Trigonal Hf4PtSe5Te5 from first principles

This crystal was modelled from Hf4ZrSe5Te5 (P3m1; itself made from HfSe2 by substitution) by replacing Zr by Pt.

Method
Structure relaxed by r2SCAN+rVV10 in the program VASP. Also run on that structure: the hybrid HSE06 (VASP) and rMS-RPBEl (VASP). Relaxed separately: rev-vdW-DF2 (VASP).

Computing times, on virtual CPUs of a shared Intel Xeon server
Method | k-points | One run
r2SCAN+rVV10 (VASP) | 9×9×1 | 3.1 min on 6 CPUs
rev-vdW-DF2 (VASP) | 9×9×1 | 1.8 min on 8 CPUs
rMS-RPBEl (VASP) | 9×9×1 | 3.9 min on 2 CPUs
HSE06 (VASP) | 8×8×1 | 24 min on 16 CPUs
One run is the wall time to compute the 15-atom cell from scratch, at fixed geometry with those k-points, plus any analysis of its bands, orbitals and charges, which differs between methods. HSE06 (VASP) takes its exact exchange from every second k-point along each axis.

HSE06 tends to make a metal's bands too wide and its moments too large, so a GGA is often nearer to measurement. rMS-RPBEl is a regularised meta-GGA “made simple”, meant for molecules on metals. The density of states is a broadened average over interpolated bands, and can be 20% or more from the value at the Fermi level itself.

Structure
The crystal is trigonal (P3m1). Its primitive cell in fractional coordinates:
a, b, c = 3.855, 3.855, 31.845 Å; α, β, γ = 90°, 90°, 120°
Se 0.6667 0.3333 0.1567
Se 0.6667 0.3333 0.5419
Se 0.3333 0.6667 0.4491
Se 0.6667 0.3333 0.7474
Se 0.3333 0.6667 0.8423
Pt 0 0 0.4084
Te 0.3333 0.6667 0.056
Te 0.6667 0.3333 0.3643
Te 0.3333 0.6667 0.2602
Te 0.3333 0.6667 0.6455
Te 0.6667 0.3333 0.9432
Hf 0 0 0.9996
Hf 0 0 0.2027
Hf 0 0 0.5878
Hf 0 0 0.7948

Properties
Method | Formation energy (eV/atom) | Volume per atom (Å³) | Density of states within 0.4 eV of E_F (states/eV per atom)
r2SCAN+rVV10 | −1.082 | 27.33 | 0.18
HSE06 | n/a | n/a | 0.12
rev-vdW-DF2 | −0.922 | 26.75 | 0.25
rMS-RPBEl | n/a | n/a | 0.22

It has no band gap in r2SCAN+rVV10. It has none in HSE06 either.